Relaxed structures from a DFT study of interstitial Zn in HfSiO4 (I41/amd)

They can include metastable forms and reference structures, such as a clean host or a free molecule. Learned potentials proposed many of the starting structures, and made any amorphous part.

A periodic cell (Hf16O64Si16Zn), relaxed in DD-RSH-CAM:
97
Lattice="6.5812 -6.5812 5.9708 6.5812 6.5812 5.9708 -6.5812 -6.5812 5.9708" pbc="T T T"
O -1.371 -1.706 2.44
O 1.203 -1.676 2.59
Hf 3.319 1.602 3.709
O 3.557 -2.92 4.107
O 3.465 -0.411 4.121
Si 1.043 -1.755 4.195
O 0.052 -2.846 4.904
O 0.17 -0.439 4.865
Hf 0.003 -4.912 5.233
Si 3.088 -1.685 5.151
O -4.503 -4.94 5.645
O -2.082 -4.931 5.639
O 2.094 -4.906 5.649
O 4.508 1.655 5.649
O 4.507 -5 5.668
O 2.107 1.595 5.651
O 4.391 -1.669 6.276
O 2.074 -1.623 6.535
Si 3.295 -4.959 6.728
Si -3.292 -4.941 6.706
Hf 6.462 -1.646 6.687
Si 3.314 1.601 6.719
Hf 6.515 4.907 6.777
Hf -0.025 -1.668 6.86
O 0.004 -6.138 7.131
O 6.554 -3.723 7.145
O 6.587 2.82 7.125
O 6.609 -6.143 7.163
O -0.016 -3.737 7.185
O 6.568 0.428 7.153
O 3.255 -6.163 7.806
O -3.285 -6.15 7.77
O 3.299 -3.765 7.827
O -3.292 -3.737 7.772
O 3.334 0.437 7.824
O 3.247 2.813 7.77
Hf 3.231 -8.31 8.067
Hf -3.243 -8.243 8.18
Si -0.015 -4.954 8.224
Si 6.623 -4.924 8.203
Hf 3.274 -1.639 8.213
Si 6.587 1.646 8.224
O -1.178 -8.216 8.571
O 1.194 -8.211 8.632
O 5.352 -1.656 8.621
O 7.752 -1.652 8.616
O 1.159 -1.657 8.723
O -1.25 -1.65 8.668
O 5.383 -5.057 9.278
O 1.187 -4.956 9.301
O -1.208 -4.941 9.294
O 7.79 -4.91 9.306
O 5.385 1.654 9.3
O 7.799 1.684 9.292
Si -0.02 -8.234 9.698
Zn 5.254 -7.004 9.703
Hf 3.2 -4.866 9.701
Si 6.559 -1.636 9.691
Hf 3.298 1.639 9.712
Hf 9.902 1.659 9.688
Si -0.056 -1.655 9.77
O 3.243 -9.445 10.107
O 3.282 -2.854 10.137
O 9.801 -2.876 10.069
O 3.28 -0.432 10.135
O 9.8 -0.447 10.073
O 3.35 -7.016 10.17
O -0.027 -9.444 10.764
O -0.027 -7.029 10.776
O -0.046 -2.88 10.809
O 6.547 -2.853 10.766
O -0.049 -0.443 10.824
O 6.565 -0.436 10.769
Si 9.811 -1.664 11.119
Hf -0.006 -11.535 11.203
Si 3.24 -8.282 11.212
Hf -0.016 -4.944 11.225
Si 3.258 -1.635 11.201
Hf 6.656 -4.872 11.272
O 4.523 -4.966 11.587
O 2.095 -4.939 11.601
O 8.611 -1.677 12.212
O 11.015 -1.677 12.158
O 2.033 -8.243 12.262
O 4.477 -8.239 12.256
O 2.07 -1.655 12.271
O 4.487 -1.645 12.256
Si 3.314 -4.956 12.667
Hf 6.556 -1.618 12.684
O 6.577 -6.131 13.128
O 6.612 -3.728 13.12
O 3.294 -6.157 13.737
O 3.325 -3.743 13.723
Hf 3.228 -8.237 14.162
Si 6.595 -4.938 14.206
O 5.391 -4.969 15.265
O 7.797 -4.947 15.27

A periodic cell (Hf16O64Si16Zn, charge -2), relaxed in DD-RSH-CAM:
97
Lattice="6.5812 -6.5812 5.9708 6.5812 6.5812 5.9708 -6.5812 -6.5812 5.9708" pbc="T T T"
O -1.244 -1.535 2.544
O 1.136 -1.755 2.723
Si -0.145 -1.71 3.73
Hf 3.305 1.681 3.705
O 3.374 -3.016 4
O 3.317 -0.452 4.097
O -0.769 -2.87 4.639
O 0.004 -0.498 4.806
Hf -0.01 -4.817 5.206
Zn 1.938 -2.893 5.201
O -2.096 -4.989 5.65
O 2.08 1.789 5.622
O 4.585 1.969 5.596
O 2.168 -5.056 5.655
O -4.499 -4.963 5.661
O 4.572 -5.006 5.657
Si 3.482 -0.598 5.706
O 4.583 -1.597 6.377
O 2.229 -1.369 6.471
Si 3.378 1.451 6.647
Si -3.289 -4.994 6.724
Si 3.37 -5.016 6.725
Hf -0.025 -1.687 6.659
Hf 6.596 -1.666 6.743
Hf 6.581 4.916 6.725
O 0.015 -6.16 7.139
O 6.637 -6.159 7.127
O 6.599 -3.745 7.143
O 6.588 0.431 7.12
O -0.109 -3.747 7.158
O 6.617 2.838 7.152
O -3.297 -6.182 7.803
O 3.326 -6.201 7.809
O -3.288 -3.765 7.782
O 3.318 -3.774 7.773
O 3.341 2.754 7.762
O 3.303 0.44 8.036
Hf 3.279 -8.346 8.166
Si -0.006 -4.964 8.202
Si 6.601 -4.961 8.201
Si 6.6 1.621 8.21
Hf -3.293 -8.323 8.314
Hf 3.31 -1.662 8.338
O -1.195 -8.24 8.629
O 1.2 -8.235 8.624
O 1.21 -1.712 8.643
O 7.791 -1.644 8.632
O -1.217 -1.668 8.661
O 5.392 -1.669 8.691
O -1.199 -4.975 9.281
O 5.395 -4.962 9.268
O 7.799 -4.954 9.277
O 1.215 -4.937 9.257
O 5.403 1.548 9.277
O 7.811 1.643 9.276
Hf 9.939 1.592 9.618
Si -0.004 -8.241 9.709
Hf 3.307 -5.006 9.686
Si 0.009 -1.665 9.702
Si 6.608 -1.638 9.738
Hf 3.321 1.625 9.716
O 3.19 -9.454 10.096
O 3.313 -7.062 10.121
O 9.832 -2.845 10.058
O 9.875 -0.476 10.103
O 3.293 -2.916 10.174
O 3.269 -0.506 10.22
O 0.013 -9.448 10.779
O -0.015 -7.025 10.771
O 0.054 -2.857 10.784
O 6.595 -2.862 10.787
O 0.028 -0.458 10.775
O 6.624 -0.442 10.807
Hf 0.032 -11.535 11.183
Si 3.289 -8.267 11.187
Hf -0.003 -4.919 11.184
Hf 6.636 -4.945 11.193
Si 9.869 -1.68 11.171
Si 3.287 -1.717 11.271
O 2.103 -5.004 11.577
O 4.526 -5.013 11.579
O 11.086 -1.682 12.214
O 2.077 -8.255 12.258
O 4.45 -8.207 12.319
O 2.083 -1.71 12.338
O 4.512 -1.705 12.305
O 8.679 -1.69 12.265
Si 3.314 -4.997 12.633
Hf 6.577 -1.64 12.691
O 6.645 -6.153 13.083
O 6.579 -3.742 13.11
O 3.294 -6.183 13.731
O 3.328 -3.788 13.672
Hf 3.296 -8.249 14.172
Si 6.627 -4.959 14.163
O 5.413 -5.007 15.223
O 7.797 -4.935 15.272

A periodic cell (Hf16O64Si16Zn, charge -3, net moment 1 μB), relaxed in DD-RSH-CAM:
97
Lattice="6.5812 -6.5812 5.9708 6.5812 6.5812 5.9708 -6.5812 -6.5812 5.9708" pbc="T T T"
O -1.246 -1.612 2.645
O 1.195 -1.599 2.68
Si -0.048 -1.612 3.711
Hf 3.231 1.689 3.783
O 3.302 -2.815 4.167
O 3.28 -0.403 4.2
O 0 -2.823 4.762
O -0.036 -0.429 4.837
Hf 0.035 -4.888 5.112
Si 3.295 -1.622 5.247
O -2.072 -4.96 5.426
O 2.115 -4.884 5.645
O -4.379 -4.914 5.712
O 4.534 -4.922 5.675
O 2.087 1.704 5.681
O 4.503 1.667 5.651
O 2.082 -1.63 6.309
O 4.488 -1.648 6.32
Si 3.313 -4.901 6.731
Hf 6.588 -1.604 6.668
Si 3.32 1.648 6.733
Hf 6.529 4.96 6.737
Si -3.072 -4.852 6.815
Hf 0.011 -1.537 6.75
O -0.193 -5.977 7.027
O 6.613 -6.103 7.147
O -0.05 -3.597 7.084
O 6.62 0.465 7.108
O 6.619 2.888 7.12
O 6.61 -3.691 7.178
O 3.194 -6.125 7.791
Si -1.027 -4.717 7.752
O 3.327 -3.702 7.808
O -3.596 -3.628 7.849
O 3.32 0.417 7.769
O 3.327 2.819 7.835
O -3.423 -6.129 7.858
Hf -3.27 -8.155 8.246
Si 6.599 -4.909 8.225
Hf 3.297 -1.636 8.227
Si 6.65 1.674 8.162
Hf 2.932 -8.332 8.37
Zn 1.152 -6.377 8.378
O -1.145 -8.157 8.648
O 1.215 -1.618 8.646
O 5.366 -1.599 8.627
O 7.778 -1.549 8.62
O -1.205 -1.608 8.656
O 5.443 1.647 9.215
O 7.861 1.682 9.242
O 7.759 -4.951 9.345
O 5.376 -4.93 9.271
O -1.217 -4.859 9.359
O 1.327 -4.886 9.48
Si 0.243 -8.293 9.615
Si 0.011 -1.614 9.724
Si 6.58 -1.599 9.688
Hf 3.313 1.632 9.728
Hf 9.98 1.685 9.726
Hf 3.31 -4.891 9.801
O 9.863 -2.812 10.134
O 3.276 -0.45 10.109
O 3.288 -9.435 10.206
O 3.369 -6.985 10.17
O 3.329 -2.828 10.174
O 9.85 -0.402 10.164
O 6.584 -2.84 10.703
O -0.026 -7.042 10.794
O 0.021 -2.819 10.784
O 0.01 -0.41 10.796
O 6.612 -0.409 10.762
O 0.084 -9.404 10.854
Hf 0.057 -4.931 11.14
Hf 0.137 -11.49 11.234
Si 3.3 -8.188 11.231
Hf 6.551 -4.934 11.199
Si 3.27 -1.608 11.228
Si 9.882 -1.624 11.23
O 4.474 -4.995 11.602
O 2.104 -4.899 11.748
O 11.131 -1.62 12.196
O 4.499 -8.22 12.317
O 2.103 -8.112 12.301
O 8.648 -1.719 12.263
O 2.071 -1.631 12.292
O 4.47 -1.556 12.296
Si 3.342 -4.905 12.75
Hf 6.546 -1.734 12.704
O 6.224 -3.775 12.875
O 6.696 -6.01 13.177
O 3.392 -6.093 13.832
O 3.37 -3.682 13.793
Hf 3.256 -8.204 14.223
Si 6.706 -4.644 14.208
O 7.5 -2.842 14.446
O 7.846 -5.073 15.336
O 5.474 -4.756 15.293

A periodic cell (Hf16O64Si16Zn, charge -4), relaxed in DD-RSH-CAM:
97
Lattice="6.5812 -6.5812 5.9708 6.5812 6.5812 5.9708 -6.5812 -6.5812 5.9708" pbc="T T T"
O -1.178 -1.608 2.62
O 1.258 -1.598 2.704
Si -0.01 -1.611 3.703
Hf 3.228 1.693 3.783
O 3.324 -2.816 4.175
O 3.302 -0.398 4.21
O 0.011 -2.817 4.766
O -0.024 -0.429 4.838
Hf 0.02 -4.887 5.12
Si 3.301 -1.62 5.25
O -2.082 -4.987 5.427
O 2.109 -4.884 5.648
O -4.389 -4.913 5.718
O 4.53 -4.927 5.673
O 2.082 1.711 5.683
O 4.495 1.685 5.66
O 2.079 -1.624 6.301
O 4.481 -1.649 6.338
Si 3.311 -4.902 6.732
Hf 6.581 -1.602 6.671
Hf 0 -1.522 6.745
Si 3.311 1.663 6.744
Hf 6.542 4.961 6.744
Si -3.085 -4.837 6.813
O -0.252 -5.941 7.003
O 6.623 -6.098 7.143
O -0.047 -3.57 7.093
O 6.613 0.466 7.129
O 6.629 2.885 7.117
O 6.6 -3.688 7.192
Si -1.046 -4.676 7.747
O 3.204 -6.112 7.796
O 3.323 -3.695 7.802
O 3.32 0.416 7.767
O -3.4 -6.121 7.861
O 3.312 2.818 7.855
Si 6.598 -4.911 8.227
Hf 3.292 -1.637 8.233
Si 6.652 1.682 8.169
Hf -3.213 -8.151 8.251
Zn 1.113 -6.355 8.298
Hf 2.75 -8.334 8.449
O 1.215 -1.611 8.636
O 5.365 -1.595 8.637
O 7.775 -1.544 8.618
O -1.098 -8.147 8.672
O -1.203 -1.6 8.662
O 5.445 1.655 9.221
O 7.862 1.691 9.247
O 7.758 -4.965 9.345
O 5.374 -4.932 9.271
O -1.227 -4.845 9.353
O 1.315 -4.917 9.472
Si 0.354 -8.279 9.664
Si 0.02 -1.614 9.726
Si 6.584 -1.597 9.693
Hf 3.306 1.633 9.73
Hf 9.983 1.682 9.725
Hf 3.296 -4.918 9.784
O 9.865 -2.812 10.119
O 3.276 -0.459 10.108
O 3.335 -9.47 10.235
O 3.388 -6.986 10.168
O 3.329 -2.84 10.178
O 9.839 -0.405 10.161
O 6.595 -2.85 10.689
O -0.059 -7.027 10.833
O 0.056 -2.829 10.768
O 0.039 -0.405 10.788
O 6.625 -0.402 10.755
O 0.058 -9.419 10.867
Hf 0.055 -4.942 11.139
Hf 0.134 -11.488 11.228
Si 3.271 -8.196 11.218
Hf 6.535 -4.932 11.198
Si 3.277 -1.616 11.231
Si 9.9 -1.632 11.231
O 4.455 -5.021 11.588
O 2.095 -4.905 11.751
O 11.2 -1.621 12.111
O 8.668 -1.758 12.249
O 4.479 -8.211 12.318
O 2.092 -8.112 12.309
O 2.084 -1.631 12.299
O 4.479 -1.555 12.296
Si 3.337 -4.906 12.746
Hf 6.565 -1.75 12.733
O 6.144 -3.793 12.853
O 6.706 -6.001 13.175
O 2.946 -10.208 13.821
O 3.385 -6.092 13.834
O 3.373 -3.683 13.79
Hf 3.253 -8.205 14.217
Si 6.703 -4.615 14.198
O 7.463 -2.918 14.375
O 7.839 -5.073 15.339
O 5.469 -4.764 15.287

A periodic cell (Hf16O64Si16Zn, charge -1, net moment 1 μB), relaxed in HSE06:
97
Lattice="6.5812 -6.5812 5.9708 6.5812 6.5812 5.9708 -6.5812 -6.5812 5.9708" pbc="T T T"
O -1.332 -1.581 2.515
O 1.225 -1.712 2.573
Hf 3.28 1.586 3.734
O 3.704 -2.959 4.115
O 3.459 -0.442 4.12
Si 1.097 -1.878 4.185
O 0.022 -2.917 4.865
O 0.382 -0.557 4.918
Si 3.137 -1.752 5.146
Hf -0.006 -4.944 5.241
O -4.507 -4.929 5.626
O -2.083 -4.934 5.647
O 2.091 -4.894 5.627
O 2.112 1.559 5.635
O 4.517 -5.02 5.691
O 4.512 1.649 5.651
O 4.427 -1.679 6.281
O 2.099 -1.658 6.526
Si 3.281 -4.956 6.731
Si -3.305 -4.938 6.71
Hf 6.474 -1.637 6.681
Si 3.301 1.602 6.716
Hf 0.002 -1.669 6.824
Hf 6.52 4.932 6.8
O 0.005 -6.157 7.126
O 6.643 -6.127 7.132
O 6.584 -3.696 7.107
O 6.564 0.428 7.149
O 6.55 2.845 7.14
O -0.021 -3.74 7.179
O -3.312 -6.156 7.776
O 3.196 -6.168 7.801
O -3.309 -3.728 7.777
O 3.264 -3.747 7.818
O 3.329 0.433 7.829
O 3.26 2.829 7.772
Hf 3.269 -8.277 8.108
Hf -3.23 -8.241 8.183
Si -0.029 -4.964 8.222
Si 6.598 -4.898 8.177
Hf 3.279 -1.64 8.211
Si 6.577 1.649 8.224
O -1.17 -8.194 8.559
O 1.22 -8.209 8.631
O 5.351 -1.644 8.61
O 7.766 -1.649 8.614
O -1.258 -1.656 8.662
O 1.167 -1.642 8.712
O 5.298 -4.93 9.161
O -1.238 -4.951 9.287
O 1.174 -4.953 9.306
O 7.762 -4.918 9.295
O 5.37 1.639 9.304
O 7.806 1.672 9.283
Si -0.006 -8.229 9.688
Hf 3.202 -4.858 9.706
Si 6.559 -1.645 9.69
Hf 3.295 1.646 9.701
Hf 9.903 1.648 9.691
Si -0.057 -1.654 9.762
Zn 5.328 -6.919 9.881
O 3.255 -9.441 10.102
O 9.812 -2.891 10.081
O 3.246 -2.833 10.116
O 9.819 -0.45 10.086
O 3.286 -0.413 10.137
O 3.312 -6.992 10.179
O -0.007 -9.45 10.749
O -0.026 -7.021 10.774
O -0.049 -2.882 10.806
O 6.521 -2.846 10.769
O -0.048 -0.44 10.824
O 6.574 -0.429 10.762
Si 9.825 -1.676 11.138
Hf -0.006 -11.53 11.193
Si 3.246 -8.271 11.211
Hf -0.034 -4.938 11.216
Hf 6.599 -4.927 11.233
Si 3.25 -1.625 11.201
O 2.032 -4.932 11.618
O 4.44 -4.819 11.573
O 8.62 -1.678 12.227
O 11.039 -1.686 12.189
O 2.034 -8.238 12.267
O 4.494 -8.245 12.254
O 2.051 -1.647 12.267
O 4.485 -1.64 12.258
Si 3.268 -4.924 12.671
Hf 6.567 -1.657 12.671
O 6.537 -6.157 13.122
O 6.565 -3.719 13.143
O 3.298 -6.154 13.727
O 3.273 -3.73 13.761
Hf 3.241 -8.236 14.166
Si 6.579 -4.952 14.193
O 5.382 -5.012 15.274
O 7.799 -4.959 15.256

A periodic cell (Hf16O64Si16Zn, charge +1, net moment 1 μB), relaxed in HSE06:
97
Lattice="6.5812 -6.5812 5.9708 6.5812 6.5812 5.9708 -6.5812 -6.5812 5.9708" pbc="T T T"
O 1.236 -1.737 2.608
O -1.213 -1.688 2.737
Si 0.112 -1.783 3.726
Hf 3.303 1.622 3.726
O 3.273 -2.882 4.148
O 3.265 -0.459 4.14
O 0.017 -0.458 4.715
O 0.062 -2.906 4.846
Hf -0.005 -4.978 5.227
Si 3.269 -1.667 5.22
O -4.512 -4.973 5.639
O -2.083 -4.954 5.636
O 2.072 -4.983 5.633
O 4.504 -4.952 5.649
O 2.087 1.628 5.645
O 4.505 1.613 5.638
O 4.479 -1.672 6.298
O 2.047 -1.639 6.289
Si -3.295 -4.958 6.712
Si 3.28 -4.973 6.714
Hf -0.015 -1.676 6.744
Hf 6.554 -1.644 6.712
Si 3.302 1.607 6.712
Hf 6.585 4.924 6.68
O -0.026 -6.165 7.122
O -0.029 -3.74 7.144
O 6.649 -3.716 7.067
O 6.584 0.431 7.126
O 6.548 2.862 7.134
O 6.565 -6.16 7.196
O -3.302 -6.171 7.787
O 3.277 -6.194 7.787
O -3.275 -3.741 7.785
O 3.227 -3.737 7.768
O 3.295 0.405 7.787
O 3.282 2.823 7.778
Hf 3.168 -8.311 8.168
Hf -3.275 -8.248 8.197
Si -0.053 -4.96 8.202
Si 6.666 -4.87 8.18
Hf 3.283 -1.657 8.199
Si 6.577 1.641 8.203
O 1.157 -8.27 8.588
O -1.233 -8.224 8.621
O 1.197 -1.654 8.625
O 5.366 -1.656 8.61
O 7.786 -1.653 8.643
O -1.22 -1.648 8.607
O -1.25 -4.966 9.282
O 1.128 -4.99 9.294
O 7.84 -4.916 9.287
O 5.462 -4.701 9.258
O 5.368 1.643 9.283
O 7.791 1.64 9.275
Si -0.03 -8.24 9.699
Zn 4.928 -6.601 9.697
Hf 3.147 -4.819 9.697
Si -0.017 -1.655 9.697
Si 6.568 -1.642 9.695
Hf 3.288 1.607 9.697
Hf 9.865 1.626 9.697
O 3.25 -9.51 10.106
O 3.024 -7.132 10.14
O 9.882 -2.875 10.12
O 3.323 -2.799 10.1
O 9.876 -0.453 10.119
O 3.29 -0.421 10.113
O -0.022 -9.458 10.752
O -0.012 -7.038 10.784
O -0.022 -2.869 10.77
O 6.594 -2.828 10.806
O -0.02 -0.451 10.788
O 6.555 -0.438 10.773
Hf -0.005 -11.522 11.176
Si 3.197 -8.338 11.215
Hf -0.015 -4.954 11.195
Hf 6.64 -4.84 11.226
Si 9.877 -1.664 11.194
Si 3.289 -1.619 11.192
O 4.522 -4.957 11.606
O 2.065 -4.894 11.626
O 4.488 -8.233 12.198
O 2.069 -1.646 12.25
O 2.044 -8.328 12.328
O 8.645 -1.676 12.259
O 11.068 -1.669 12.299
O 4.493 -1.642 12.272
Si 3.302 -4.953 12.68
Hf 6.551 -1.641 12.683
O 6.583 -6.159 13.066
O 6.582 -3.736 13.106
O 3.275 -6.176 13.746
O 3.317 -3.744 13.761
Hf 3.269 -8.249 14.189
Si 6.573 -4.968 14.171
O 5.363 -4.97 15.246
O 7.785 -4.968 15.245

A periodic cell (Hf16O64Si16Zn, charge -1, net moment 1 μB), relaxed in DD-RSH-CAM:
97
Lattice="6.5812 -6.5812 5.9708 6.5812 6.5812 5.9708 -6.5812 -6.5812 5.9708" pbc="T T T"
O -1.35 -1.572 2.487
O 1.222 -1.71 2.585
Hf 3.283 1.585 3.732
O 3.681 -2.952 4.11
O 3.444 -0.447 4.116
Si 1.085 -1.873 4.19
O 0.042 -2.921 4.878
O 0.352 -0.572 4.92
Si 3.132 -1.75 5.143
Hf -0.004 -4.944 5.243
O -4.499 -4.933 5.631
O -2.089 -4.932 5.648
O 2.101 -4.901 5.629
O 2.136 1.561 5.636
O 4.511 -5.012 5.692
O 4.514 1.646 5.652
O 4.417 -1.681 6.275
O 2.106 -1.654 6.528
Si 3.282 -4.958 6.73
Si -3.303 -4.938 6.71
Hf 6.476 -1.638 6.68
Si 3.313 1.603 6.716
Hf 0.009 -1.667 6.836
Hf 6.519 4.929 6.801
O 0.003 -6.148 7.13
O 6.633 -6.121 7.134
O 6.586 -3.707 7.112
O 6.562 0.436 7.15
O 6.552 2.837 7.146
O -0.018 -3.745 7.187
O 3.201 -6.16 7.798
O -3.304 -6.148 7.773
O 3.262 -3.757 7.816
O -3.312 -3.734 7.774
O 3.333 0.441 7.827
O 3.267 2.821 7.771
Hf 3.262 -8.28 8.095
Hf -3.229 -8.242 8.182
Si -0.028 -4.963 8.225
Si 6.593 -4.903 8.179
Hf 3.28 -1.639 8.21
Si 6.578 1.647 8.226
O -1.165 -8.194 8.562
O 1.21 -8.208 8.633
O 5.358 -1.646 8.608
O 7.758 -1.643 8.615
O -1.25 -1.655 8.667
O 1.158 -1.642 8.716
O 5.302 -4.953 9.159
O -1.231 -4.953 9.287
O 1.167 -4.953 9.306
O 7.753 -4.93 9.291
O 5.379 1.639 9.303
O 7.798 1.668 9.281
Si -0.008 -8.228 9.687
Hf 3.197 -4.851 9.707
Si 6.558 -1.637 9.688
Hf 3.296 1.644 9.704
Hf 9.902 1.65 9.689
Si -0.057 -1.653 9.766
Zn 5.328 -6.929 9.865
O 3.256 -9.434 10.104
O 9.809 -2.883 10.077
O 3.247 -2.827 10.117
O 9.82 -0.46 10.082
O 3.287 -0.42 10.138
O 3.336 -7.001 10.179
O -0.008 -9.441 10.748
O -0.026 -7.029 10.773
O -0.048 -2.876 10.805
O 6.526 -2.826 10.767
O -0.049 -0.446 10.824
O 6.569 -0.43 10.76
Si 9.821 -1.677 11.133
Hf -0.005 -11.532 11.194
Si 3.25 -8.27 11.209
Hf -0.032 -4.935 11.217
Hf 6.62 -4.907 11.248
Si 3.252 -1.626 11.199
O 2.037 -4.935 11.617
O 4.429 -4.837 11.571
O 4.49 -8.241 12.247
O 8.624 -1.676 12.22
O 11.026 -1.69 12.179
O 2.045 -8.237 12.262
O 2.064 -1.645 12.266
O 4.477 -1.641 12.257
Si 3.266 -4.927 12.667
Hf 6.565 -1.654 12.67
O 6.544 -6.147 13.135
O 6.565 -3.719 13.161
O 3.296 -6.147 13.725
O 3.272 -3.739 13.752
Hf 3.24 -8.235 14.164
Si 6.579 -4.948 14.202
O 5.388 -5.004 15.279
O 7.794 -4.956 15.26

A periodic cell (Hf16O64Si16Zn, charge +1, net moment 1 μB), relaxed in DD-RSH-CAM:
97
Lattice="6.5812 -6.5812 5.9708 6.5812 6.5812 5.9708 -6.5812 -6.5812 5.9708" pbc="T T T"
O 1.224 -1.731 2.614
O -1.213 -1.66 2.739
Si 0.1 -1.772 3.726
Hf 3.303 1.621 3.725
O 3.272 -2.876 4.149
O 3.265 -0.467 4.141
O -0.01 -0.458 4.714
O 0.057 -2.895 4.839
Hf -0.004 -4.975 5.225
Si 3.268 -1.669 5.219
O -4.506 -4.971 5.643
O -2.088 -4.954 5.638
O 2.08 -4.989 5.639
O 4.499 -4.953 5.648
O 2.093 1.629 5.648
O 4.498 1.613 5.639
O 4.471 -1.67 6.296
O 2.052 -1.639 6.285
Si -3.294 -4.959 6.712
Si 3.286 -4.977 6.716
Hf -0.014 -1.678 6.748
Hf 6.555 -1.645 6.712
Si 3.302 1.608 6.712
Hf 6.587 4.923 6.676
O -0.035 -6.159 7.121
O -0.029 -3.748 7.143
O 6.644 -3.722 7.077
O 6.581 0.438 7.128
O 6.548 2.858 7.139
O 6.578 -6.153 7.188
O -3.3 -6.165 7.785
O 3.299 -6.191 7.789
O -3.28 -3.747 7.781
O 3.229 -3.74 7.762
O 3.295 0.412 7.784
O 3.281 2.817 7.775
Hf 3.163 -8.317 8.162
Hf -3.278 -8.25 8.198
Si -0.064 -4.962 8.2
Si 6.676 -4.877 8.179
Hf 3.285 -1.652 8.199
Si 6.578 1.641 8.204
O 1.152 -8.262 8.594
O -1.228 -8.228 8.624
O -1.212 -1.653 8.61
O 1.192 -1.657 8.625
O 5.374 -1.654 8.611
O 7.78 -1.652 8.642
O -1.256 -4.962 9.276
O 1.102 -5.001 9.293
O 7.844 -4.914 9.282
O 5.482 -4.753 9.263
O 5.376 1.644 9.282
O 7.786 1.639 9.274
Si -0.032 -8.241 9.7
Zn 4.91 -6.583 9.7
Hf 3.119 -4.79 9.697
Si -0.014 -1.657 9.697
Si 6.569 -1.64 9.694
Hf 3.288 1.607 9.699
Hf 9.867 1.624 9.697
O 3.244 -9.515 10.112
O 3.08 -7.153 10.132
O 9.877 -2.869 10.12
O 3.332 -2.773 10.101
O 9.876 -0.461 10.121
O 3.288 -0.415 10.119
O -0.021 -9.452 10.753
O -0.017 -7.046 10.783
O -0.016 -2.864 10.769
O 6.589 -2.824 10.8
O -0.018 -0.46 10.784
O 6.557 -0.444 10.77
Hf -0.004 -11.523 11.175
Si 3.206 -8.348 11.215
Hf -0.02 -4.957 11.196
Hf 6.645 -4.834 11.232
Si 9.876 -1.665 11.192
Si 3.29 -1.607 11.194
O 4.519 -4.973 11.605
O 2.069 -4.899 11.632
O 4.481 -8.249 12.206
O 2.05 -8.318 12.317
O 8.65 -1.676 12.257
O 11.062 -1.676 12.293
O 2.077 -1.644 12.251
O 4.487 -1.635 12.274
Si 3.305 -4.958 12.679
Hf 6.547 -1.637 12.682
O 6.587 -6.152 13.072
O 6.585 -3.741 13.108
O 3.279 -6.171 13.746
O 3.318 -3.752 13.755
Hf 3.269 -8.25 14.19
Si 6.575 -4.966 14.173
O 5.37 -4.968 15.244
O 7.779 -4.966 15.245

A periodic cell (Hf16O64Si16Zn, charge +1, atomic moments summing to 0.8 μB), relaxed in r2SCAN:
97
Lattice="6.5812 -6.5812 5.9708 6.5812 6.5812 5.9708 -6.5812 -6.5812 5.9708" pbc="T T T"
O -1.203 -1.707 2.673
O 1.258 -1.679 2.658
Si 0.035 -1.658 3.735
Hf 3.305 1.651 3.769
O 3.309 -0.442 4.115
O 3.322 -2.876 4.156
O 0.038 -2.869 4.821
O 0.017 -0.428 4.8
Hf 0.044 -4.942 5.224
Si 3.308 -1.639 5.224
O 2.079 -4.962 5.644
O -2.021 -4.87 5.599
O 4.479 -4.923 5.61
O 2.09 1.624 5.628
O 4.519 1.619 5.648
O -4.476 -4.909 5.729
O 2.092 -1.642 6.301
O 4.524 -1.632 6.3
Zn -4.91 -6.588 6.723
Si 3.287 -4.95 6.724
Si -3.147 -4.816 6.722
Hf 0.019 -1.653 6.728
Hf 6.602 -1.633 6.721
Si 3.299 1.627 6.723
Hf 6.47 4.795 6.721
O 0.004 -6.155 7.136
O 0.008 -3.72 7.142
O 6.56 -3.675 7.131
O 6.614 0.394 7.133
O 6.623 2.783 7.121
O 6.334 -6.061 7.16
O -3.235 -6.139 7.722
O 3.303 -6.158 7.811
O -3.198 -3.686 7.841
O 3.3 -3.725 7.777
O 3.292 0.418 7.816
O 3.3 2.848 7.798
Hf 3.298 -8.235 8.219
Si 0.007 -4.939 8.216
Si 6.515 -4.854 8.241
Hf 3.313 -1.668 8.201
Si 6.605 1.595 8.216
Hf -3.209 -8.348 8.251
O -1.185 -8.236 8.64
O 1.244 -8.222 8.632
O 1.247 -1.664 8.646
O 7.822 -1.656 8.631
O -1.198 -1.619 8.629
O 5.383 -1.628 8.629
O 7.813 -4.951 9.225
O -1.219 -4.965 9.289
O 1.222 -4.932 9.296
O 5.381 1.617 9.276
O 7.815 1.625 9.298
O 5.358 -4.871 9.357
Si 0.036 -8.217 9.709
Hf 3.29 -4.962 9.706
Si 0.017 -1.636 9.711
Si 6.603 -1.649 9.707
Hf 3.321 1.63 9.674
Hf 9.872 1.617 9.708
O 3.289 -9.472 10.128
O 3.319 -7.033 10.117
O 3.401 -2.897 10.056
O 9.874 -2.874 10.141
O 9.872 -0.437 10.121
O 3.295 -0.441 10.191
O 0.016 -9.437 10.777
O 0.031 -7.007 10.784
O -0.045 -2.876 10.771
O 6.616 -2.871 10.783
O 0.016 -0.413 10.791
O 6.598 -0.433 10.786
Hf -0.096 -11.461 11.162
Si 3.313 -8.246 11.2
Hf 0.016 -4.953 11.191
Hf 6.586 -4.94 11.217
Si 3.394 -1.741 11.175
Si 9.849 -1.649 11.201
O 4.527 -4.958 11.637
O 2.096 -4.946 11.605
O 2.181 -1.943 12.243
O 2.098 -8.247 12.281
O 4.532 -8.239 12.274
O 4.571 -1.684 12.289
O 8.645 -1.645 12.281
O 11.038 -1.623 12.294
Si 3.304 -4.965 12.692
Hf 6.617 -1.651 12.693
O 6.617 -6.161 13.112
O 6.615 -3.727 13.116
O 3.286 -6.173 13.772
O 3.336 -3.774 13.808
Hf 3.313 -8.207 14.199
Si 6.614 -4.945 14.19
O 5.379 -4.938 15.26
O 7.812 -4.937 15.298
